Relaxed structures: KAlSi

In KAlSi, every K atom was replaced by Na, Rb or Cs. Each began in the structure of KAlSi, and the atoms and the lattice relaxed within its symmetry.

KAlSi (P63/mmc), relaxed in PBEsol (VASP):
{"group": "P6_3/mmc", "cell": {"a": 4.225, "c": 10.795}, "sites": [["Al", "2c", "1/3", "2/3", 0.25], ["K", "2a", 0, 0, 0], ["Si", "2d", "1/3", "2/3", 0.75]]}

KAlSi (P63/mmc), relaxed in vdW-DF3-opt2 (Quantum ESPRESSO):
{"group": "P6_3/mmc", "cell": {"a": 4.247, "c": 10.726}, "sites": [["Al", "2c", "1/3", "2/3", 0.25], ["K", "2a", 0, 0, 0], ["Si", "2d", "1/3", "2/3", 0.75]]}

KAlSi (P63/mmc), relaxed in r2SCAN+D3(BJ) (GPAW):
{"group": "P6_3/mmc", "cell": {"a": 4.215, "c": 10.779}, "sites": [["Al", "2c", "1/3", "2/3", 0.25], ["K", "2a", 0, 0, 0], ["Si", "2d", "1/3", "2/3", 0.75]]}

KAlSi (P63/mmc), relaxed in revPBE0 (VASP):
{"group": "P6_3/mmc", "cell": {"a": 4.234, "c": 11.196}, "sites": [["Al", "2c", "1/3", "2/3", 0.25], ["K", "2a", 0, 0, 0], ["Si", "2d", "1/3", "2/3", 0.75]]}

KAlSi (P63/mmc), relaxed in vdW-DF (SIESTA):
{"group": "P6_3/mmc", "cell": {"a": 4.303, "c": 11.062}, "sites": [["Al", "2c", "1/3", "2/3", 0.25], ["K", "2a", 0, 0, 0], ["Si", "2d", "1/3", "2/3", 0.75]]}

NaAlSi (P63/mmc), relaxed in r2SCAN (VASP):
{"group": "P6_3/mmc", "cell": {"a": 4.176, "c": 9.253}, "sites": [["Al", "2c", "1/3", "2/3", 0.25], ["Na", "2a", 0, 0, 0], ["Si", "2d", "1/3", "2/3", 0.75]]}

NaAlSi (P63/mmc), relaxed in PBEsol (VASP):
{"group": "P6_3/mmc", "cell": {"a": 4.184, "c": 9.066}, "sites": [["Al", "2c", "1/3", "2/3", 0.25], ["Na", "2a", 0, 0, 0], ["Si", "2d", "1/3", "2/3", 0.75]]}

NaAlSi (P63/mmc), relaxed in vdW-DF3-opt2 (Quantum ESPRESSO):
{"group": "P6_3/mmc", "cell": {"a": 4.204, "c": 9.04}, "sites": [["Al", "2c", "1/3", "2/3", 0.25], ["Na", "2a", 0, 0, 0], ["Si", "2d", "1/3", "2/3", 0.75]]}

NaAlSi (P63/mmc), relaxed in r2SCAN+D3(BJ) (GPAW):
{"group": "P6_3/mmc", "cell": {"a": 4.169, "c": 9.066}, "sites": [["Al", "2c", "1/3", "2/3", 0.25], ["Na", "2a", 0, 0, 0], ["Si", "2d", "1/3", "2/3", 0.75]]}

NaAlSi (P63/mmc), relaxed in revPBE0 (VASP):
{"group": "P6_3/mmc", "cell": {"a": 4.182, "c": 9.473}, "sites": [["Al", "2c", "1/3", "2/3", 0.25], ["Na", "2a", 0, 0, 0], ["Si", "2d", "1/3", "2/3", 0.75]]}

NaAlSi (P63/mmc), relaxed in vdW-DF (SIESTA):
{"group": "P6_3/mmc", "cell": {"a": 4.243, "c": 9.418}, "sites": [["Al", "2c", "1/3", "2/3", 0.25], ["Na", "2a", 0, 0, 0], ["Si", "2d", "1/3", "2/3", 0.75]]}

RbAlSi (P63/mmc), relaxed in PBEsol (VASP):
{"group": "P6_3/mmc", "cell": {"a": 4.242, "c": 11.441}, "sites": [["Al", "2c", "1/3", "2/3", 0.25], ["Rb", "2a", 0, 0, 0], ["Si", "2d", "1/3", "2/3", 0.75]]}

RbAlSi (P63/mmc), relaxed in vdW-DF3-opt2 (Quantum ESPRESSO):
{"group": "P6_3/mmc", "cell": {"a": 4.264, "c": 11.421}, "sites": [["Al", "2c", "1/3", "2/3", 0.25], ["Rb", "2a", 0, 0, 0], ["Si", "2d", "1/3", "2/3", 0.75]]}

RbAlSi (P63/mmc), relaxed in r2SCAN+D3(BJ) (GPAW):
{"group": "P6_3/mmc", "cell": {"a": 4.236, "c": 11.541}, "sites": [["Al", "2c", "1/3", "2/3", 0.25], ["Rb", "2a", 0, 0, 0], ["Si", "2d", "1/3", "2/3", 0.75]]}

RbAlSi (P63/mmc), relaxed in revPBE0 (VASP):
{"group": "P6_3/mmc", "cell": {"a": 4.253, "c": 11.856}, "sites": [["Al", "2c", "1/3", "2/3", 0.25], ["Rb", "2a", 0, 0, 0], ["Si", "2d", "1/3", "2/3", 0.75]]}

RbAlSi (P63/mmc), relaxed in vdW-DF (SIESTA):
{"group": "P6_3/mmc", "cell": {"a": 4.329, "c": 11.782}, "sites": [["Al", "2c", "1/3", "2/3", 0.25], ["Rb", "2a", 0, 0, 0], ["Si", "2d", "1/3", "2/3", 0.75]]}

CsAlSi (P63/mmc), relaxed in PBEsol (VASP):
{"group": "P6_3/mmc", "cell": {"a": 4.25, "c": 12.18}, "sites": [["Al", "2c", "1/3", "2/3", 0.25], ["Cs", "2a", 0, 0, 0], ["Si", "2d", "1/3", "2/3", 0.75]]}

CsAlSi (P63/mmc), relaxed in vdW-DF3-opt2 (Quantum ESPRESSO):
{"group": "P6_3/mmc", "cell": {"a": 4.269, "c": 12.209}, "sites": [["Al", "2c", "1/3", "2/3", 0.25], ["Cs", "2a", 0, 0, 0], ["Si", "2d", "1/3", "2/3", 0.75]]}

CsAlSi (P63/mmc), relaxed in r2SCAN+D3(BJ) (GPAW):
{"group": "P6_3/mmc", "cell": {"a": 4.245, "c": 12.414}, "sites": [["Al", "2c", "1/3", "2/3", 0.25], ["Cs", "2a", 0, 0, 0], ["Si", "2d", "1/3", "2/3", 0.75]]}

CsAlSi (P63/mmc), relaxed in revPBE0 (VASP):
{"group": "P6_3/mmc", "cell": {"a": 4.267, "c": 12.615}, "sites": [["Al", "2c", "1/3", "2/3", 0.25], ["Cs", "2a", 0, 0, 0], ["Si", "2d", "1/3", "2/3", 0.75]]}

CsAlSi (P63/mmc), relaxed in vdW-DF (SIESTA):
{"group": "P6_3/mmc", "cell": {"a": 4.352, "c": 12.589}, "sites": [["Al", "2c", "1/3", "2/3", 0.25], ["Cs", "2a", 0, 0, 0], ["Si", "2d", "1/3", "2/3", 0.75]]}

RbAlSi (P63/mmc), held on the lattice of KAlSi, relaxed in r2SCAN (VASP):
{"group": "P6_3/mmc", "cell": {"a": 4.227, "c": 10.96}, "sites": [["Al", "2c", "1/3", "2/3", 0.25], ["Rb", "2a", 0, 0, 0], ["Si", "2d", "1/3", "2/3", 0.75]]}

RbAlSi (P63/mmc), held on the lattice of KAlSi, relaxed in PBEsol (VASP):
{"group": "P6_3/mmc", "cell": {"a": 4.225, "c": 10.795}, "sites": [["Al", "2c", "1/3", "2/3", 0.25], ["Rb", "2a", 0, 0, 0], ["Si", "2d", "1/3", "2/3", 0.75]]}

RbAlSi (P63/mmc), held on the lattice of KAlSi, relaxed in vdW-DF3-opt2 (Quantum ESPRESSO):
{"group": "P6_3/mmc", "cell": {"a": 4.247, "c": 10.726}, "sites": [["Al", "2c", "1/3", "2/3", 0.25], ["Rb", "2a", 0, 0, 0], ["Si", "2d", "1/3", "2/3", 0.75]]}

RbAlSi (P63/mmc), held on the lattice of KAlSi, relaxed in r2SCAN+D3(BJ) (GPAW):
{"group": "P6_3/mmc", "cell": {"a": 4.215, "c": 10.779}, "sites": [["Al", "2c", "1/3", "2/3", 0.25], ["Rb", "2a", 0, 0, 0], ["Si", "2d", "1/3", "2/3", 0.75]]}

RbAlSi (P63/mmc), held on the lattice of KAlSi, relaxed in revPBE0 (VASP):
{"group": "P6_3/mmc", "cell": {"a": 4.234, "c": 11.196}, "sites": [["Al", "2c", "1/3", "2/3", 0.25], ["Rb", "2a", 0, 0, 0], ["Si", "2d", "1/3", "2/3", 0.75]]}

RbAlSi (P63/mmc), held on the lattice of KAlSi, relaxed in vdW-DF (SIESTA):
{"group": "P6_3/mmc", "cell": {"a": 4.303, "c": 11.062}, "sites": [["Al", "2c", "1/3", "2/3", 0.25], ["Rb", "2a", 0, 0, 0], ["Si", "2d", "1/3", "2/3", 0.75]]}
